Relaxed structures: Sr4Pd2Au

In Sr4Pd2Au, a fraction x of the Sr atoms was replaced by Ba. Every composition used one cell of 7 atoms with 4 of these sites, and the atoms and the lattice relaxed.

BaSr3Pd2Au (R3m), relaxed in PBEsol (GPAW):
{"group": "R3m", "cell": {"a": 5.254, "c": 26.329}, "sites": [["Au", "3a", 0, 0, 0.9981], ["Ba", "3a", 0, 0, 0.1256], ["Pd", "3a", 0, 0, 0.2521], ["Pd", "3a", 0, 0, 0.7488], ["Sr", "3a", 0, 0, 0.3731], ["Sr", "3a", 0, 0, 0.6252], ["Sr", "3a", 0, 0, 0.8771]]}

Ba2Sr2Pd2Au (R3m), relaxed in PBEsol (GPAW):
{"group": "R3m", "cell": {"a": 5.336, "c": 26.431}, "sites": [["Au", "3a", 0, 0, 0.0011], ["Ba", "3a", 0, 0, 0.1256], ["Ba", "3a", 0, 0, 0.6241], ["Pd", "3a", 0, 0, 0.249], ["Pd", "3a", 0, 0, 0.7501], ["Sr", "3a", 0, 0, 0.3736], ["Sr", "3a", 0, 0, 0.8765]]}

Ba3SrPd2Au (R3m), relaxed in PBEsol (GPAW):
{"group": "R3m", "cell": {"a": 5.416, "c": 26.32}, "sites": [["Au", "3a", 0, 0, 0.0025], ["Ba", "3a", 0, 0, 0.3759], ["Ba", "3a", 0, 0, 0.625], ["Ba", "3a", 0, 0, 0.8744], ["Pd", "3a", 0, 0, 0.2465], ["Pd", "3a", 0, 0, 0.7517], ["Sr", "3a", 0, 0, 0.1241]]}

Ba4Pd2Au (R-3m), relaxed in PBEsol (GPAW):
{"group": "R-3m", "cell": {"a": 5.422, "c": 26.804}, "sites": [["Au", "3a", 0, 0, 0], ["Ba", "6c", 0, 0, 0.1251], ["Ba", "6c", 0, 0, 0.3749], ["Pd", "6c", 0, 0, 0.2489]]}
